Computed properties of Mg4HgZnO6 (P-3m1)

This crystal was built from Mg4CdZnO6 (P-3m1; itself made from Mg2ZnO3 by substitution) by replacing Cd by Hg.

How was it computed?
The geometry is from r2SCAN (VASP, 520 eV cutoff) under symmetry constraints. Values from the hybrid HSE06 (VASP) and PBEsol (VASP) follow a separate relaxation.

Computing times, on virtual CPUs of a shared Intel Xeon server
Method | k-points | One run
r2SCAN (VASP) | 9×9×2 | 3.3 min on 2 CPUs
PBEsol (VASP) | 9×9×2 | 1.7 min on 1 CPU
mBJ (VASP) | 9×9×2 | 2.8 min on 1 CPU
HSE06 (VASP) | 5×5×1 | 6.7 min on 4 CPUs
B1WC (VASP) | 5×5×1 | 2.6 min on 4 CPUs
One run is the wall time to compute the 12-atom cell from scratch, at fixed geometry with those k-points, plus any analysis of its bands, orbitals and charges, which differs between methods. Semilocal runs correct the energies, forces and stresses of HSE06 (VASP) for a coarse k-mesh, and a single run's time leaves them out.

A machine-learned potential finds that this structure, once disturbed, distorts and gains at least 50 meV per atom. Spin-orbit coupling is left out of the properties listed below, though the crystal holds Hg. Optical values are for the mean permittivity over polarisations, from direct transitions, broadened by 0.1 eV or more, and lack excitons, local fields and phonons. They have a k-mesh of their own (18×18×4), which can leave them a few per cent off. For HSE06 they come from its own bands, often on a coarser mesh. The onset of absorption is not the band gap. In tests on known crystals, it was typically 23% too low in PBEsol and 8% too low in r2SCAN, but 9% too high with the hybrid HSE06. In tests on transparent crystals, the index at 589 nm was typically 11% too high in PBEsol and 6% too high in r2SCAN, and 3 or 4% off with the hybrid HSE06. The HSE06 k-mesh is coarse, which can put its gap about 0.05 eV off.

Where are the atoms?
The crystal is trigonal, P-3m1 (No. 164), with a = 3.037 Å, c = 15.264 Å. Its sites are O 2d (1/3, 2/3, 0.0817), 2d (2/3, 1/3, 0.3899), 2c (0, 0, 0.2372); Mg 2d (1/3, 2/3, 0.3165), 2d (2/3, 1/3, 0.1586); Zn 1a (0, 0, 0); Hg 1b (0, 0, 1/2).

What does the calculation predict?
Property | Method and value
Band gap (eV) | r2SCAN gives 1.49, HSE06 gives 2.60, PBEsol gives 1.17
Formation energy (eV/atom) | r2SCAN gives −2.280, HSE06 gives −2.104, PBEsol gives −2.112
Volume per atom (Å³) | r2SCAN gives 10.16, HSE06 gives 10.16, PBEsol gives 10.19
Onset of strong absorption (10 per μm), in eV | r2SCAN gives 2.47, HSE06 gives 3.54, PBEsol gives 2.19
Reflectance at 589 nm (%) | r2SCAN gives 16.9, HSE06 gives 10.6, PBEsol gives 17.7
Refractive index at 589 nm | r2SCAN gives 2.36, HSE06 gives 1.97, PBEsol gives 2.36

In r2SCAN the gap is direct; the valence edge is mainly O p; the conduction edge is mainly O p and Hg s.

What is known of its stability?
At 0 K, PBEsol finds a vibration that is very soft or unstable.